Relaxed structures: RuCoAl2

One point defect at a time was put into RuCoAl2: Al vacancy; Al-on-Ru antisite. The perfect cell has 32 atoms. Its lattice was held, and the atoms relaxed.

A neutral Al vacancy in RuCoAl2 (Fm-3m), 32-atom cell, relaxed in PBEsol (Quantum ESPRESSO):
{"group": "F-43m", "cell": {"a": 11.624}, "sites": [["Al", "4b", 0, 0, 0.5], ["Al", "4c", 0.25, 0.25, 0.25], ["Al", "4d", 0.25, 0.25, 0.75], ["Al", "24f", 0, 0, 0.2503], ["Al", "24g", 0.0017, 0.25, 0.75], ["Co", "16e", 0.1251, 0.1251, 0.6251], ["Co", "16e", 0.1256, 0.1256, 0.1256], ["Ru", "16e", 0.1196, 0.1196, 0.8804], ["Ru", "16e", 0.1249, 0.1249, 0.3751]]}

A neutral Al-on-Ru antisite in RuCoAl2 (Fm-3m), 32-atom cell, relaxed in PBEsol (Quantum ESPRESSO):
{"group": "Fm-3m", "cell": {"a": 11.624}, "sites": [["Al", "4b", 0, 0, 0.5], ["Al", "32f", 0.1246, 0.1246, 0.1246], ["Al", "32f", 0.1294, 0.1294, 0.3706], ["Co", "8c", 0.25, 0.25, 0.25], ["Co", "24e", 0, 0, 0.2559], ["Ru", "4a", 0, 0, 0], ["Ru", "24d", 0, 0.25, 0.25]]}
